Relaxed structures: InB2N3

In InB2N3, a fraction x of the B atoms was replaced by Ga. Every composition used one cell of 12 atoms with 4 of these sites, and the atoms and the lattice relaxed.

InGa2N3 (P63/mcm), unstable to distortion according to a learned potential, relaxed in rev-vdW-DF2 (VASP):
{"group": "P6_3/mcm", "cell": {"a": 5.755, "c": 7.193}, "sites": [["Ga", "4c", "1/3", "2/3", 0.25], ["In", "2a", 0, 0, 0.25], ["N", "6g", 0, 0.3579, 0.75]]}
